Crystal record: Zr3WIn2C2 (P3m1)

Zr3WIn2C2 was modelled from Zr3VIn2C2 (P3m1) by replacing V by W.

How was it computed?
r2SCAN: meta-GGA DFT (our DFT code), gave the structure
HSE06: hybrid DFT (our DFT code), relaxed for itself

Computing times, on virtual CPUs of a shared AMD EPYC server
Method | k-points | One run
r2SCAN (our DFT code) | 13×13×3 | 92 s on 1 CPU
TM (VASP) | 13×13×3 | not given
r2SCAN+SOC (our DFT code) | 13×13×3 | 5.2 min on 8 CPUs
HSE06 (our DFT code) | 11×11×3 | 1.9 min on 6 CPUs
One run is the wall time to compute the 8-atom cell from scratch, at fixed geometry with those k-points, plus any analysis of its bands, orbitals and charges, which differs between methods.

The formation energy's elemental references include diamond-cubic C. The resistivity is only the part that phonons cause in a perfect, ordered crystal, by the Boltzmann equation with harmonic phonons and no thermal expansion. In tests, half of 74 compounds measured 1.1 to 2 times r2SCAN's value, or 1.2 to 2.1 times PBEsol's, in part from their defects. A quarter measured more, carbides often several times as much, and a few about a third less than was computed. Spin-orbit coupling is left out, and can matter with W: in tests with Ta, W, Re, Ir and Pt, leaving it out put the resistivity 4 to 36% low. The mean over directions is the inverse of the mean conductivity, and is near a polycrystal's value. HSE06 tends to make a metal's bands too wide and its moments too large, so a GGA is often nearer to measurement.

Where are the atoms?
The crystal is trigonal (P3m1). Its primitive cell in JSON:
{"lattice_angstrom": [[3.2936, 0.0, 0.0], [-1.6468, 2.8523, 0.0], [0.0, 0.0, 14.6905]], "species": ["C", "C", "W", "Zr", "Zr", "Zr", "In", "In"], "fractional": [[0.6667, 0.3333, 0.4335], [0.6667, 0.3333, 0.9177], [0.3333, 0.6667, 0.8467], [0.0, 0.0, 0.0039], [0.0, 0.0, 0.3483], [0.3333, 0.6667, 0.5198], [0.0, 0.0, 0.6908], [0.3333, 0.6667, 0.1759]]}

What does the calculation predict?
Method | Formation energy (eV/atom) | Volume per atom (Å³) | Resistivity from phonons at 300 K (mean over directions), in μΩ cm
r2SCAN | −0.608 | 17.25 | 43.7
HSE06 | −0.602 | 17.08 | n/a

It has no band gap in r2SCAN, and the states at the Fermi level are mainly Zr d and W d. It has none in HSE06 either. PBEsol in our DFT code disagrees on the resistivity from phonons at 300 K (mean over directions), giving 32.5 μΩ cm.

What is known of its stability?
At 0 K, r2SCAN finds no imaginary vibration in a supercell of 400 atoms.